Relaxed structures: HgGeS

Films of HgGeS with (11-20) faces were cut to different thicknesses. Each has the bulk's composition, and bare surfaces. The in-plane lattice was held at the bulk's, and all atoms relaxed.

HgGeS (P3m1), relaxed in PBEsol:
{"group": "P3m1", "cell": {"a": 3.409, "c": 7.26}, "sites": [["Ge", "1c", "2/3", "1/3", 0.3748], ["Hg", "1b", "1/3", "2/3", 0.9955], ["S", "1a", 0, 0, 0.5638]]}

The (11-20) surface of HgGeS (P3m1), 5.3 Å film, relaxed in r2SCAN:
9
Lattice="7.6255 0 0 0 6.0003 0 0 0 16.561" pbc="T T F"
Ge 4.522 0.887 6.499
S 3.584 4.878 6.474
Hg 0.522 2.935 6.601
Hg 6.689 0.768 8.28
S 3.323 1.902 8.28
Ge 4.741 3.932 8.28
Hg 0.522 2.935 9.96
Ge 4.522 0.887 10.062
S 3.584 4.878 10.087

The (11-20) surface of HgGeS (P3m1), 5.3 Å film, relaxed in PBEsol:
9
Lattice="7.2613 0 0 0 5.904 0 0 0 16.561" pbc="T T F"
S 3.395 4.585 6.443
Ge 4.295 0.75 6.547
Hg 0.64 3.2 6.645
Hg 6.403 1.27 8.28
S 2.964 1.646 8.28
Ge 4.455 3.629 8.28
Hg 0.64 3.2 9.916
Ge 4.295 0.75 10.014
S 3.395 4.585 10.118

The (11-20) surface of HgGeS (P3m1), 7.1 Å film, relaxed in r2SCAN:
12
Lattice="7.6255 0 0 0 6.0003 0 0 0 18.3415" pbc="T T F"
Ge 4.532 0.751 6.297
S 3.544 4.692 6.442
Hg 6.701 0.154 7.842
S 3.443 1.708 8.231
Ge 4.667 3.778 8.223
Hg 0.995 3.918 8.263
Ge 4.667 0.778 10.118
Hg 0.995 0.917 10.078
S 3.443 4.708 10.111
Hg 6.701 3.154 10.5
S 3.544 1.692 11.899
Ge 4.532 3.751 12.045

The (11-20) surface of HgGeS (P3m1), 7.1 Å film, relaxed in PBEsol:
12
Lattice="7.2613 0 0 0 5.904 0 0 0 18.3415" pbc="T T F"
Ge 4.36 0.755 6.335
S 3.321 4.599 6.415
Hg 6.425 0.155 7.98
S 3.185 1.677 8.229
Ge 4.441 3.733 8.231
Hg 1.01 3.84 8.166
Ge 4.441 0.781 10.11
S 3.185 4.629 10.112
Hg 1.01 0.888 10.175
Hg 6.425 3.107 10.362
S 3.321 1.648 11.927
Ge 4.36 3.707 12.007

The (11-20) surface of HgGeS (P3m1), 8.9 Å film, relaxed in r2SCAN:
15
Lattice="7.6255 0 0 0 6.0003 0 0 0 20.122" pbc="T T F"
Ge 4.507 0.825 6.359
S 3.674 4.695 6.439
Hg 6.637 0.318 7.947
Hg 1.03 4.317 8.087
S 3.292 1.768 8.221
Ge 4.716 3.756 8.253
Ge 4.484 0.805 10.061
Hg 0.333 2.094 10.061
S 3.363 4.745 10.061
S 3.292 1.768 11.901
Ge 4.716 3.756 11.869
Hg 1.03 4.317 12.035
Hg 6.637 0.318 12.175
S 3.674 4.695 13.683
Ge 4.507 0.825 13.763

The (11-20) surface of HgGeS (P3m1), 8.9 Å film, relaxed in PBEsol:
15
Lattice="7.2613 0 0 0 5.904 0 0 0 20.122" pbc="T T F"
Ge 4.321 0.822 6.413
S 3.52 4.558 6.442
Hg 1.083 4.273 7.987
Hg 6.367 0.338 8.088
S 3.015 1.707 8.215
Ge 4.54 3.622 8.292
Ge 4.233 0.777 10.061
Hg 0.154 2.352 10.061
S 3.144 4.605 10.061
Ge 4.54 3.622 11.83
S 3.015 1.707 11.907
Hg 6.367 0.338 12.034
Hg 1.083 4.273 12.135
Ge 4.321 0.822 13.709
S 3.52 4.558 13.68

The (11-20) surface of HgGeS (P3m1), 10.7 Å film, relaxed in r2SCAN:
18
Lattice="7.6255 0 0 0 6.0003 0 0 0 21.9024" pbc="T T F"
Ge 4.702 0.938 6.44
S 3.907 4.813 6.461
Hg 0.796 4.014 7.793
Hg 6.769 0.439 8.144
S 3.381 1.883 8.26
Ge 4.703 3.928 8.414
S 3.094 4.909 10.017
Ge 4.421 0.873 10.131
Hg 0.235 2.206 10.357
Hg 0.235 5.206 11.546
Ge 4.421 3.873 11.772
S 3.094 1.908 11.885
Ge 4.703 0.927 13.488
S 3.381 4.883 13.643
Hg 6.769 3.439 13.759
Hg 0.796 1.014 14.109
S 3.907 1.812 15.441
Ge 4.702 3.938 15.462

The (11-20) surface of HgGeS (P3m1), 10.7 Å film, relaxed in PBEsol:
18
Lattice="7.2613 0 0 0 5.904 0 0 0 21.9024" pbc="T T F"
S 3.893 4.735 6.497
Ge 4.737 0.938 6.583
Hg 0.652 3.692 7.755
S 3.212 1.862 8.249
Hg 6.585 0.336 8.484
Ge 4.51 3.89 8.532
S 2.75 4.85 9.988
Ge 4.126 0.866 10.193
Hg 0.014 2.447 10.5
Hg 0.014 5.399 11.402
Ge 4.126 3.818 11.71
S 2.75 1.898 11.915
Ge 4.51 0.938 13.371
Hg 6.585 3.288 13.418
S 3.212 4.814 13.653
Hg 0.652 0.74 14.147
Ge 4.737 3.89 15.32
S 3.893 1.783 15.406
